Relaxed structures: LuSn2

Films of LuSn2 with (001) faces were cut to different thicknesses. Each has the bulk's composition, and bare surfaces. The in-plane lattice was held at the bulk's, and all atoms relaxed.

LuSn2 (Cmcm), relaxed in r2SCAN:
{"group": "Cmcm", "cell": {"a": 4.332, "b": 16.185, "c": 4.282}, "sites": [["Lu", "4c", 0, 0.0992, 0.75], ["Sn", "4c", 0, 0.2515, 0.25], ["Sn", "4c", 0, 0.4367, 0.75]]}

LuSn2 (Cmcm), relaxed in PBEsol:
{"group": "Cmcm", "cell": {"a": 4.32, "b": 15.792, "c": 4.254}, "sites": [["Lu", "4c", 0, 0.0974, 0.75], ["Sn", "4c", 0, 0.2509, 0.25], ["Sn", "4c", 0, 0.4343, 0.75]]}

LuSn2 (Cmcm), relaxed in r2SCAN+SOC:
{"group": "Cmcm", "cell": {"a": 4.328, "b": 16.171, "c": 4.278}, "sites": [["Lu", "4c", 0, 0.0993, 0.75], ["Sn", "4c", 0, 0.2515, 0.25], ["Sn", "4c", 0, 0.4367, 0.75]]}

The (001) surface of LuSn2 (Cmcm), 4.3 Å film, relaxed in r2SCAN:
6
Lattice="8.3776 0.0459 0 -1.1428 4.1784 0 0 0 15.1271" pbc="T T F"
Sn 0.281 2.322 6.31
Lu 6.003 3.887 6.573
Sn 4.561 1.248 6.928
Sn 2.674 2.977 8.199
Lu 1.231 0.337 8.554
Sn 6.953 1.902 8.817

The (001) surface of LuSn2 (Cmcm), 4.3 Å film, relaxed in PBEsol:
6
Lattice="8.1861 -0.0001 0 -1.1396 4.1665 0 0 0 15.1271" pbc="T T F"
Sn 0.303 2.322 6.332
Lu 5.829 3.833 6.598
Sn 4.361 1.193 6.832
Sn 2.686 2.974 8.295
Lu 1.218 0.333 8.529
Sn 6.743 1.844 8.795

The (001) surface of LuSn2 (Cmcm), 4.3 Å film, relaxed in r2SCAN+SOC:
6
Lattice="8.3701 0.0458 0 -1.1419 4.1747 0 0 0 15.1271" pbc="T T F"
Sn 0.28 2.32 6.31
Lu 5.996 3.884 6.577
Sn 4.556 1.246 6.927
Sn 2.672 2.974 8.2
Lu 1.232 0.337 8.55
Sn 6.948 1.9 8.817

The (001) surface of LuSn2 (Cmcm), 6.4 Å film, relaxed in r2SCAN:
9
Lattice="8.3776 0.0459 0 -1.1428 4.1784 0 0 0 17.2541" pbc="T T F"
Sn 0.2 2.3 6.357
Lu 5.843 3.843 6.423
Sn 4.108 1.123 6.512
Lu 1.513 0.414 8.627
Sn 6.755 1.848 8.627
Sn 3.221 3.126 8.627
Sn 4.108 1.123 10.742
Lu 5.843 3.843 10.831
Sn 0.2 2.3 10.897

The (001) surface of LuSn2 (Cmcm), 6.4 Å film, relaxed in PBEsol:
9
Lattice="8.1861 -0.0001 0 -1.1396 4.1665 0 0 0 17.2541" pbc="T T F"
Sn 0.273 2.314 6.373
Sn 3.936 1.077 6.49
Lu 5.682 3.793 6.452
Lu 1.448 0.396 8.627
Sn 6.586 1.801 8.627
Sn 3.14 3.098 8.627
Sn 3.936 1.077 10.764
Lu 5.682 3.793 10.802
Sn 0.273 2.314 10.881

The (001) surface of LuSn2 (Cmcm), 6.4 Å film, relaxed in r2SCAN+SOC:
9
Lattice="8.3701 0.0458 0 -1.1419 4.1747 0 0 0 17.2541" pbc="T T F"
Sn 0.202 2.299 6.357
Lu 5.836 3.84 6.432
Sn 4.108 1.124 6.512
Lu 1.508 0.412 8.627
Sn 6.75 1.846 8.627
Sn 3.21 3.122 8.627
Sn 4.108 1.124 10.743
Lu 5.836 3.84 10.822
Sn 0.202 2.299 10.897

The (001) surface of LuSn2 (Cmcm), 8.5 Å film, relaxed in r2SCAN:
12
Lattice="8.3776 0.0459 0 -1.1428 4.1784 0 0 0 19.3812" pbc="T T F"
Sn 0.205 2.302 6.323
Sn 4.204 1.15 6.487
Lu 5.875 3.852 6.502
Sn 3.212 3.124 8.448
Lu 1.508 0.412 8.525
Sn 6.78 1.854 8.63
Sn 0.455 2.37 10.751
Sn 4.023 1.1 10.934
Lu 5.727 3.812 10.856
Lu 1.359 0.372 12.879
Sn 3.03 3.074 12.894
Sn 7.029 1.923 13.058

The (001) surface of LuSn2 (Cmcm), 8.5 Å film, relaxed in PBEsol:
12
Lattice="8.1861 -0.0001 0 -1.1396 4.1665 0 0 0 19.3812" pbc="T T F"
Sn 0.264 2.311 6.346
Sn 4.021 1.1 6.484
Lu 5.717 3.803 6.517
Sn 3.142 3.098 8.491
Lu 1.453 0.397 8.556
Sn 6.596 1.804 8.627
Sn 0.45 2.362 10.754
Lu 5.593 3.769 10.825
Sn 3.905 1.068 10.89
Lu 1.329 0.364 12.864
Sn 3.025 3.067 12.897
Sn 6.783 1.855 13.035

The (001) surface of LuSn2 (Cmcm), 8.5 Å film, relaxed in r2SCAN+SOC:
12
Lattice="8.3701 0.0458 0 -1.1419 4.1747 0 0 0 19.3812" pbc="T T F"
Sn 0.196 2.297 6.324
Sn 4.184 1.144 6.487
Lu 5.86 3.846 6.51
Lu 1.51 0.413 8.524
Sn 3.215 3.123 8.454
Sn 6.775 1.853 8.635
Sn 0.453 2.368 10.746
Sn 4.013 1.098 10.928
Lu 5.719 3.808 10.857
Lu 1.368 0.374 12.871
Sn 3.044 3.076 12.894
Sn 7.032 1.923 13.057

The (001) surface of LuSn2 (Cmcm), 10.6 Å film, relaxed in r2SCAN:
15
Lattice="8.3776 0.0459 0 -1.1428 4.1784 0 0 0 21.5082" pbc="T T F"
Sn 0.113 2.276 6.279
Sn 3.975 1.087 6.511
Lu 5.778 3.826 6.511
Lu 1.555 0.425 8.51
Sn 3.331 3.156 8.54
Sn 6.897 1.886 8.656
Sn 3.95 1.08 10.754
Sn 0.535 2.392 10.754
Lu 5.713 3.808 10.754
Sn 6.897 1.886 12.852
Lu 1.555 0.425 12.998
Sn 3.331 3.156 12.968
Sn 3.975 1.087 14.997
Lu 5.778 3.826 14.997
Sn 0.113 2.276 15.229

The (001) surface of LuSn2 (Cmcm), 10.6 Å film, relaxed in PBEsol:
15
Lattice="8.1861 -0.0001 0 -1.1396 4.1665 0 0 0 21.5082" pbc="T T F"
Sn 0.234 2.303 6.33
Sn 3.913 1.07 6.475
Lu 5.682 3.793 6.514
Sn 3.183 3.11 8.524
Lu 1.462 0.4 8.562
Sn 6.635 1.815 8.637
Sn 3.828 1.047 10.754
Sn 0.48 2.37 10.754
Lu 5.569 3.762 10.754
Lu 1.462 0.4 12.946
Sn 6.635 1.815 12.871
Sn 3.183 3.11 12.984
Sn 3.913 1.07 15.033
Lu 5.682 3.793 14.994
Sn 0.234 2.303 15.178

The (001) surface of LuSn2 (Cmcm), 10.6 Å film, relaxed in r2SCAN+SOC:
15
Lattice="8.3701 0.0458 0 -1.1419 4.1747 0 0 0 21.5082" pbc="T T F"
Sn 0.115 2.275 6.281
Sn 3.968 1.085 6.508
Lu 5.772 3.822 6.522
Lu 1.554 0.425 8.512
Sn 3.328 3.154 8.539
Sn 6.893 1.885 8.66
Sn 3.944 1.079 10.754
Sn 0.538 2.391 10.754
Lu 5.706 3.804 10.754
Sn 6.893 1.885 12.849
Lu 1.554 0.425 12.996
Sn 3.328 3.154 12.969
Sn 3.968 1.085 15
Lu 5.772 3.822 14.986
Sn 0.115 2.275 15.227
